Relaxed structures: Li3Ag2F5

Biaxial strain was applied to Li3Ag2F5 in the (001) plane. Positive strain is tensile. Indices refer to the conventional cell of the ordered crystal (Immm). The atoms and the rest of the lattice relaxed, so that the only stress is the imposed one.

Li3Ag2F5 (Immm), -1.6% biaxial strain in the (001) plane, relaxed in PBEsol:
{"group": "Immm", "cell": {"a": 2.827, "b": 4.327, "c": 16.787}, "sites": [["Ag", "4i", 0, 0, 0.2951], ["F", "2b", 0, 0.5, 0.5], ["F", "4j", 0, 0.5, 0.0819], ["F", "4j", 0, 0.5, 0.3379], ["Li", "2c", 0, 0, 0.5], ["Li", "4i", 0, 0, 0.0807]]}

Li3Ag2F5 (Immm), -0.8% biaxial strain in the (001) plane, relaxed in PBEsol:
{"group": "Immm", "cell": {"a": 2.85, "b": 4.363, "c": 16.669}, "sites": [["Ag", "4i", 0, 0, 0.2948], ["F", "2b", 0, 0.5, 0.5], ["F", "4j", 0, 0.5, 0.0821], ["F", "4j", 0, 0.5, 0.3373], ["Li", "2c", 0, 0, 0.5], ["Li", "4i", 0, 0, 0.0811]]}

Li3Ag2F5 (Immm), +0.8% biaxial strain in the (001) plane, relaxed in PBEsol:
{"group": "Immm", "cell": {"a": 2.896, "b": 4.433, "c": 16.453}, "sites": [["Ag", "4i", 0, 0, 0.2944], ["F", "2b", 0, 0.5, 0.5], ["F", "4j", 0, 0.5, 0.0826], ["F", "4j", 0, 0.5, 0.3363], ["Li", "2c", 0, 0, 0.5], ["Li", "4i", 0, 0, 0.0819]]}

Li3Ag2F5 (Immm), +1.6% biaxial strain in the (001) plane, relaxed in PBEsol:
{"group": "Immm", "cell": {"a": 2.919, "b": 4.468, "c": 16.352}, "sites": [["Ag", "4i", 0, 0, 0.2942], ["F", "2b", 0, 0.5, 0.5], ["F", "4j", 0, 0.5, 0.0829], ["F", "4j", 0, 0.5, 0.3358], ["Li", "2c", 0, 0, 0.5], ["Li", "4i", 0, 0, 0.0823]]}

Li3Ag2F5 (Immm), +1.6% biaxial strain in the (001) plane, other dimensions held, relaxed in PBEsol:
{"group": "Immm", "cell": {"a": 2.919, "b": 4.468, "c": 16.559}, "sites": [["Ag", "4i", 0, 0, 0.2952], ["F", "2b", 0, 0.5, 0.5], ["F", "4j", 0, 0.5, 0.0825], ["F", "4j", 0, 0.5, 0.3354], ["Li", "2c", 0, 0, 0.5], ["Li", "4i", 0, 0, 0.0822]]}
